Relaxed structures: InAl3As4

One point defect at a time was put into InAl3As4: Al vacancy (site 1 of 3); In-on-As antisite (site 2 of 5); As vacancy (site 5 of 5). The perfect cell has 32 atoms. Its lattice was held, and the atoms relaxed.

A neutral Al vacancy (site 1 of 3) in InAl3As4 (P-4m2), 32-atom cell, relaxed in r2SCAN:
31
Lattice="4.0874 4.0874 0 -4.0874 4.0874 0 0 -4.0874 23.1579" pbc="T T T"
As 1.725 2.044 0.086
As 1.725 6.128 0.086
In -0.359 1.984 1.738
In -0.359 6.188 1.738
As -0.146 -0.002 3.392
As -0.73 4.086 4.16
Al 1.836 4.086 4.61
As 2.381 1.968 5.816
As -1.706 2.116 5.816
Al 0.306 1.947 7.221
Al 0.306 6.224 7.221
As 0.274 4.086 8.571
As 0.214 -0.002 8.716
Al -1.791 4.086 10.041
Al 2.229 4.086 10.077
As -1.89 2.05 11.475
As 2.197 2.034 11.475
Al 0.133 -2.035 12.892
Al 0.133 2.032 12.892
As 0.066 -0.002 14.316
As 0.07 4.086 14.299
Al -2.002 -0.002 15.725
Al 2.096 -0.002 15.724
As -2.062 2.042 17.141
As 2.026 2.042 17.141
Al -0.039 -2.038 18.56
Al -0.039 2.035 18.56
As -0.105 4.086 19.94
As -0.103 -0.002 19.968
In -2.186 -0.002 21.609
In 1.942 -0.002 21.611

A neutral Al vacancy (site 1 of 3) in InAl3As4 (P-4m2), 32-atom cell, relaxed in PBEsol:
31
Lattice="4.0849 4.0849 0 -4.0849 4.0849 0 0 -4.0849 23.0882" pbc="T T T"
As 1.765 2.047 0.127
As 1.765 6.12 0.127
In -0.311 1.978 1.775
In -0.311 6.189 1.775
As -0.119 -0.002 3.457
As -0.795 4.083 4.118
Al 1.773 4.083 4.556
As 2.352 1.953 5.75
As -1.733 2.129 5.75
Al 0.282 1.941 7.156
Al 0.282 6.226 7.156
As 0.26 4.083 8.496
As 0.191 -0.002 8.664
Al -1.797 4.083 9.974
Al 2.205 4.083 10.023
As 2.186 2.03 11.42
As -1.899 2.052 11.42
Al 0.126 -2.032 12.84
Al 0.126 2.029 12.84
As 0.07 4.083 14.25
As 0.065 -0.002 14.272
Al -1.999 -0.002 15.684
Al 2.099 -0.002 15.68
As -2.051 2.042 17.103
As 2.034 2.04 17.103
Al -0.026 -2.035 18.527
Al -0.026 2.032 18.527
As -0.089 -0.002 19.943
As -0.085 4.083 19.913
In -2.165 -0.002 21.584
In 1.962 -0.002 21.576

A neutral In-on-As antisite (site 2 of 5) in InAl3As4 (P-4m2), 32-atom cell, relaxed in r2SCAN:
32
Lattice="4.0874 4.0874 0 -4.0874 4.0874 0 0 -4.0874 23.1579" pbc="T T T"
In 0 2.034 1.437
In 0 6.141 1.437
As 0 4.087 3.206
In 0 0 3.37
Al -1.922 4.087 4.787
Al 1.922 4.087 4.787
As -2.044 2.044 6.167
As 2.044 2.044 6.167
Al 0 2.003 7.536
Al 0 6.172 7.536
As 0 0 8.938
As 0 4.087 8.864
Al -2.026 4.087 10.265
Al 2.026 4.087 10.265
As -2.044 2.044 11.631
As 2.044 2.044 11.631
Al 0 -2.037 12.995
Al 0 2.037 12.995
As 0 0 14.368
As 0 4.087 14.353
Al -2.049 0 15.725
Al 2.049 0 15.725
As -2.044 2.044 17.091
As 2.044 2.044 17.091
Al 0 -2.035 18.457
Al 0 2.035 18.457
As 0 0 19.821
As 0 4.087 19.779
In -2.064 0 21.401
In 2.064 0 21.401
As -2.044 2.044 23.001
As 2.044 2.044 23.001

A neutral In-on-As antisite (site 2 of 5) in InAl3As4 (P-4m2), 32-atom cell, relaxed in PBEsol:
32
Lattice="4.0849 4.0849 0 -4.0849 4.0849 0 0 -4.0849 23.0882" pbc="T T T"
In 0 2.03 1.439
In 0 6.139 1.439
As 0 4.085 3.177
In 0 0 3.363
Al -1.911 4.085 4.761
Al 1.911 4.085 4.761
As -2.042 2.042 6.137
As 2.042 2.042 6.137
Al 0 1.996 7.505
Al 0 6.174 7.505
As 0 4.085 8.82
As 0 0 8.912
Al -2.019 4.085 10.229
Al 2.019 4.085 10.229
As -2.042 2.042 11.592
As 2.042 2.042 11.592
Al 0 -2.032 12.956
Al 0 2.032 12.956
As 0 0 14.33
As 0 4.085 14.307
Al -2.051 0 15.682
Al 2.051 0 15.682
As -2.042 2.042 17.046
As 2.042 2.042 17.046
Al 0 -2.031 18.409
Al 0 2.031 18.409
As 0 4.085 19.727
As 0 0 19.779
In -2.066 0 21.345
In 2.066 0 21.345
As -2.042 2.042 22.941
As 2.042 2.042 22.941

A neutral As vacancy (site 5 of 5) in InAl3As4 (P-4m2), 32-atom cell, relaxed in r2SCAN:
31
Lattice="4.0874 4.0874 0 -4.0874 4.0874 0 0 -4.0874 23.1579" pbc="T T T"
As 1.984 6.131 -0.001
In -0.07 2.043 1.628
In -0.075 6.131 1.645
As -0.15 0.007 3.284
As -0.15 4.079 3.284
Al -2.211 4.077 4.685
Al 1.877 4.097 4.685
As -2.273 2.043 6.12
As 1.852 2.043 6.085
Al -0.199 2.043 7.482
Al -0.255 6.131 7.57
As -0.297 0.056 8.947
As -0.297 4.031 8.947
Al 1.724 -0.102 10.402
Al 1.724 4.189 10.402
As 2.205 2.043 11.552
Al -3.542 2.043 12.254
Al 0.647 2.043 13.345
As 0.189 -0.161 14.181
As 0.189 4.247 14.181
Al -1.864 0 15.632
Al 2.223 -0.001 15.632
As -1.898 2.043 17.05
As 2.157 2.043 17.052
Al 0.112 -2.044 18.464
Al 0.114 2.043 18.488
As 0.059 -0.006 19.869
As 0.059 4.093 19.869
In -2 -0.002 21.526
In 2.087 0.001 21.526
As 1.995 -2.044 23.153

A neutral As vacancy (site 5 of 5) in InAl3As4 (P-4m2), 32-atom cell, relaxed in PBEsol:
31
Lattice="4.0849 4.0849 0 -4.0849 4.0849 0 0 -4.0849 23.0882" pbc="T T T"
As 1.98 6.127 -0.001
In -0.066 2.042 1.617
In -0.075 6.127 1.642
As -0.141 0.01 3.271
As -0.141 4.074 3.271
Al -2.198 4.07 4.675
Al 1.887 4.099 4.675
As -2.262 2.042 6.119
As 1.869 2.042 6.072
Al -0.178 2.042 7.469
Al -0.244 6.127 7.571
As -0.285 0.058 8.945
As -0.285 4.026 8.945
Al -2.348 3.964 10.397
Al 1.737 4.205 10.397
As 2.228 2.042 11.521
Al -3.516 2.042 12.219
Al 0.647 2.042 13.309
As 0.167 -0.182 14.11
As 0.167 4.266 14.11
Al -1.885 -0.004 15.563
Al 2.2 0.003 15.563
As -1.91 2.042 16.98
As 2.135 2.042 16.986
Al 0.098 -2.043 18.394
Al 0.098 2.042 18.427
As 0.045 -0.009 19.808
As 0.045 4.093 19.808
In -2.011 -0.003 21.459
In 2.074 0.002 21.459
As 1.996 -2.043 23.08
